Relaxed structures: HfZrZn2

In HfZrZn2, one Zr atom in 8 was replaced by Na or Nb. All runs used one cell of 32 atoms, in which the atoms and the lattice relaxed.

HfZrZn2 (P4/mmm), relaxed in r2SCAN+D3(BJ)-ATM:
{"group": "P4/mmm", "cell": {"a": 3.285, "c": 6.594}, "sites": [["Hf", "1a", 0, 0, 0], ["Zn", "2h", 0.5, 0.5, 0.243], ["Zr", "1b", 0, 0, 0.5]]}

Na substituting for Zr in HfZrZn2 (P4/mmm), 1 in 8, relaxed in r2SCAN:
{"group": "I4/mmm", "cell": {"a": 9.334, "c": 13.24}, "sites": [["Hf", "4d", 0, 0.5, 0.25], ["Hf", "4e", 0, 0, 0.2527], ["Hf", "8f", 0.25, 0.25, 0.25], ["Na", "2b", 0, 0, 0.5], ["Zn", "16n", 0, 0.2497, 0.1279], ["Zn", "16n", 0, 0.2508, 0.371], ["Zr", "2a", 0, 0, 0], ["Zr", "4c", 0, 0.5, 0], ["Zr", "8h", 0.2464, 0.2464, 0.5]]}

Na substituting for Zr in HfZrZn2 (P4/mmm), 1 in 8, relaxed in PBEsol:
{"group": "I4/mmm", "cell": {"a": 9.268, "c": 13.117}, "sites": [["Hf", "4d", 0, 0.5, 0.25], ["Hf", "4e", 0, 0, 0.2524], ["Hf", "8f", 0.25, 0.25, 0.25], ["Na", "2b", 0, 0, 0.5], ["Zn", "16n", 0, 0.2497, 0.1274], ["Zn", "16n", 0, 0.2505, 0.3715], ["Zr", "2a", 0, 0, 0], ["Zr", "4c", 0, 0.5, 0], ["Zr", "8h", 0.2468, 0.2468, 0.5]]}

Na substituting for Zr in HfZrZn2 (P4/mmm), 1 in 8, relaxed in r2SCAN+D3(BJ)-ATM:
{"group": "I4/mmm", "cell": {"a": 9.3, "c": 13.192}, "sites": [["Hf", "4d", 0, 0.5, 0.25], ["Hf", "4e", 0, 0, 0.2527], ["Hf", "8f", 0.25, 0.25, 0.25], ["Na", "2b", 0, 0, 0.5], ["Zn", "16n", 0, 0.2496, 0.1279], ["Zn", "16n", 0, 0.2505, 0.3711], ["Zr", "2a", 0, 0, 0], ["Zr", "4c", 0, 0.5, 0], ["Zr", "8h", 0.2465, 0.2465, 0.5]]}

Nb substituting for Zr in HfZrZn2 (P4/mmm), 1 in 8, relaxed in r2SCAN:
{"group": "I4/mmm", "cell": {"a": 9.307, "c": 13.17}, "sites": [["Hf", "4d", 0, 0.5, 0.25], ["Hf", "4e", 0, 0, 0.2532], ["Hf", "8f", 0.25, 0.25, 0.25], ["Nb", "2b", 0, 0, 0.5], ["Zn", "16n", 0, 0.2486, 0.1278], ["Zn", "16n", 0, 0.2489, 0.3722], ["Zr", "2a", 0, 0, 0], ["Zr", "4c", 0, 0.5, 0], ["Zr", "8h", 0.2463, 0.2463, 0.5]]}

Nb substituting for Zr in HfZrZn2 (P4/mmm), 1 in 8, relaxed in PBEsol:
{"group": "I4/mmm", "cell": {"a": 9.232, "c": 13.07}, "sites": [["Hf", "4d", 0, 0.5, 0.25], ["Hf", "4e", 0, 0, 0.2527], ["Hf", "8f", 0.25, 0.25, 0.25], ["Nb", "2b", 0, 0, 0.5], ["Zn", "16n", 0, 0.2486, 0.3727], ["Zn", "16n", 0, 0.2487, 0.1274], ["Zr", "2a", 0, 0, 0], ["Zr", "4c", 0, 0.5, 0], ["Zr", "8h", 0.2468, 0.2468, 0.5]]}

Nb substituting for Zr in HfZrZn2 (P4/mmm), 1 in 8, relaxed in r2SCAN+D3(BJ)-ATM:
{"group": "I4/mmm", "cell": {"a": 9.274, "c": 13.124}, "sites": [["Hf", "4d", 0, 0.5, 0.25], ["Hf", "4e", 0, 0, 0.2532], ["Hf", "8f", 0.25, 0.25, 0.25], ["Nb", "2b", 0, 0, 0.5], ["Zn", "16n", 0, 0.2486, 0.1278], ["Zn", "16n", 0, 0.2489, 0.3722], ["Zr", "2a", 0, 0, 0], ["Zr", "4c", 0, 0.5, 0], ["Zr", "8h", 0.2463, 0.2463, 0.5]]}
